Crystal record: NbMo3SSe7 (P3m1)

NbMo3SSe7 was derived from WMo3SSe7 (P3m1; itself made from MoSe2 by substitution) by replacing W by Nb.

Method
PBE+D3(BJ): plane-wave DFT (GPAW), gave the structure

Computing times, on virtual CPUs of a shared server
Method | k-points | One run
PBE+D3(BJ) (GPAW) | 12×12×2 | 3.9 min on 8 CPUs
One run is the wall time to compute the 12-atom cell from scratch, at fixed geometry with those k-points, plus any analysis of its bands, orbitals and charges, which differs between methods.

The density of states is a broadened average over interpolated bands, and can be 20% or more from the value at the Fermi level itself. The formation energy's elemental references include the S8 molecule.

Properties
Method | Formation energy (eV/atom) | Volume per atom (Å³) | Density of states within 0.4 eV of E_F (states/eV per atom)
PBE+D3(BJ) | −0.754 | 19.65 | 0.22

It has no band gap in PBE+D3(BJ), and the states at the Fermi level are mainly Nb d and Se p.

Structure
The crystal is trigonal (P3m1). Its primitive cell in POSCAR format:
NbMo3SSe7
1.0
3.2936 0 0
-1.6468 2.8523 0
0 0 25.1046
S Se Mo Nb
1 7 3 1
Direct
0 0 0.1893
0.6667 0.3333 0.4385
0.6667 0.3333 0.3058
0 0 0.0625
0.6667 0.3333 0.9429
0 0 0.693
0.6667 0.3333 0.8101
0 0 0.5555
0 0 0.3722
0.6667 0.3333 0.1295
0 0 0.8766
0.6667 0.3333 0.6242